Relaxed structures: TaW

The amount of Mo in TaW was varied, by putting it in place of one W atom in cells of 32, 16 and 8 atoms. In each cell the atoms and the lattice relaxed.

Mo substituting for W in TaW (Cmmm), 6.25% Mo, relaxed in r2SCAN (VASP):
{"group": "Immm", "cell": {"a": 9.023, "b": 9.273, "c": 12.884}, "sites": [["Mo", "2a", 0, 0, 0], ["Ta", "8k", 0.25, 0.25, 0.25], ["Ta", "8m", 0.2488, 0, 0.1246], ["Ta", "8m", 0.2499, 0.5, 0.1252], ["Ta", "8n", 0.2497, 0.2494, 0.5], ["W", "2b", 0, 0.5, 0.5], ["W", "2c", 0, 0, 0.5], ["W", "2d", 0, 0.5, 0], ["W", "4i", 0, 0, 0.2503], ["W", "4j", 0, 0.5, 0.2503], ["W", "8l", 0, 0.2503, 0.125], ["W", "8l", 0, 0.2504, 0.375]]}

Mo substituting for W in TaW (Cmmm), 6.25% Mo, relaxed in PBE (VASP):
{"group": "Immm", "cell": {"a": 9.087, "b": 9.264, "c": 12.943}, "sites": [["Mo", "2c", 0, 0, 0.5], ["Ta", "8k", 0.25, 0.25, 0.25], ["Ta", "8m", 0.2489, 0, 0.3754], ["Ta", "8m", 0.2499, 0.5, 0.3748], ["Ta", "8n", 0.2497, 0.2495, 0], ["W", "2a", 0, 0, 0], ["W", "2b", 0, 0.5, 0.5], ["W", "2d", 0, 0.5, 0], ["W", "4i", 0, 0, 0.2497], ["W", "4j", 0, 0.5, 0.2498], ["W", "8l", 0, 0.2502, 0.375], ["W", "8l", 0, 0.2503, 0.125]]}

Mo substituting for W in TaW (Cmmm), 12.5% Mo, relaxed in r2SCAN (VASP):
{"group": "Fmmm", "cell": {"a": 9.038, "b": 9.223, "c": 12.914}, "sites": [["Mo", "4a", 0, 0, 0], ["Ta", "8e", 0.25, 0.25, 0], ["Ta", "8f", 0.25, 0.25, 0.25], ["Ta", "16n", 0.249, 0, 0.1248], ["W", "4b", 0, 0, 0.5], ["W", "8i", 0, 0, 0.2508], ["W", "16m", 0, 0.2497, 0.375]]}

Mo substituting for W in TaW (Cmmm), 12.5% Mo, relaxed in PBE (VASP):
{"group": "Fmmm", "cell": {"a": 9.105, "b": 9.23, "c": 12.955}, "sites": [["Mo", "4a", 0, 0, 0], ["Ta", "8e", 0.25, 0.25, 0], ["Ta", "8f", 0.25, 0.25, 0.25], ["Ta", "16n", 0.249, 0, 0.1248], ["W", "4b", 0, 0, 0.5], ["W", "8i", 0, 0, 0.2507], ["W", "16m", 0, 0.2498, 0.375]]}

Mo substituting for W in TaW (Cmmm), 25% Mo, relaxed in r2SCAN (VASP):
8
Lattice="-3.228 0 -4.5126 3.228 0 -4.5126 -3.228 -4.6168 0" pbc="T T T"
Ta -1.614 -2.308 -4.513
Ta 0 0 -4.513
W -3.228 -2.308 -2.256
W 0 -2.308 -2.256
Mo -1.614 0 -2.256
W 1.614 0 -2.256
Ta -1.614 -2.308 0
Ta 0 0 0

Mo substituting for W in TaW (Cmmm), 25% Mo, relaxed in PBE (VASP):
8
Lattice="-3.2392 0 -4.541 3.2392 0 -4.541 -3.2392 -4.6238 0" pbc="T T T"
Ta -1.62 -2.312 -4.541
Ta 0 0 -4.541
W -3.239 -2.312 -2.27
W 0 -2.312 -2.27
Mo -1.62 0 -2.27
W 1.62 0 -2.27
Ta -1.62 -2.312 0
Ta 0 0 0

Mo substituting for W in TaW (Cmmm), 25% Mo, relaxed in PBEsol (GPAW):
8
Lattice="-3.2055 0 -4.499 3.2055 0 -4.499 -3.2055 -4.5729 0" pbc="T T T"
Ta -1.603 -2.286 -4.499
Ta 0 0 -4.499
W -3.205 -2.286 -2.249
W 0 -2.286 -2.249
Mo -1.603 0 -2.249
W 1.603 0 -2.249
Ta -1.603 -2.286 0
Ta 0 0 0
